Crystal record: MnFe2Pt4Pd5 (Pmmm)

MnFe2Pt4Pd5 was built from MnFe2Pt4Ni5 (Pmmm; itself made from Ni3Fe by substitution) by replacing Ni by Pd.

How was it computed?
The geometry is from PBEsol (VASP, 500 eV cutoff) under symmetry constraints. Single-point runs followed with LAK (VASP) and all-electron LDA (FLEUR). Values from the machine-learned potential SevenNet-l3i5 follow a separate relaxation.

Computing times, on virtual CPUs of a shared Intel Xeon server
Method | k-points | One run
PBEsol (VASP) | 8×8×3 | not given
LDA (FLEUR) | 8×8×3 | 16 min on 8 CPUs
LAK (VASP) | 8×8×3 | not given
SevenNet-l3i5 | n/a | 1.1 s on 1 CPU
One run is the wall time to compute the 12-atom cell from scratch, at fixed geometry with those k-points, plus any analysis of its bands, orbitals and charges, which differs between methods.

The formation energy's elemental references include antiferromagnetic fcc Mn. The density of states is a broadened average over interpolated bands, and can be 20% or more from the value at the Fermi level itself. The spins were started parallel, and another order may lie lower.

Where are the atoms?
Orthorhombic, Pmmm (No. 47), with a = 3.840 Å, b = 3.840 Å, c = 11.566 Å
Mn 1a (0, 0, 0)
Fe 2q (0, 0, 0.3325)
Pd 2r (0, 1/2, 0.1688), 2s (1/2, 0, 0.1693), 1g (0, 1/2, 1/2)
Pt 2t (1/2, 1/2, 0.3341), 1f (1/2, 1/2, 0), 1d (1/2, 0, 1/2)

What does the calculation predict?
Property | Method and value
Formation energy (eV/atom) | PBEsol gives −0.176, SevenNet-l3i5 gives −0.190
Spin moment per atom (μB) | PBEsol gives 1.08, LAK gives 1.20, LDA gives 1.05
Volume per atom (Å³) | PBEsol gives 14.21, SevenNet-l3i5 gives 14.91
Bulk modulus (GPa) | SevenNet-l3i5 gives 184
Density of states within 0.4 eV of E_F (states/eV per atom) | PBEsol gives 0.93, LAK gives 0.52, LDA gives 1.01

It has no band gap in PBEsol, and the states at the Fermi level are mainly Pd d, Pt d and Fe d.

What is known of its stability?
At 0 K, SevenNet-l3i5 finds no imaginary vibration in a supercell of 48 atoms.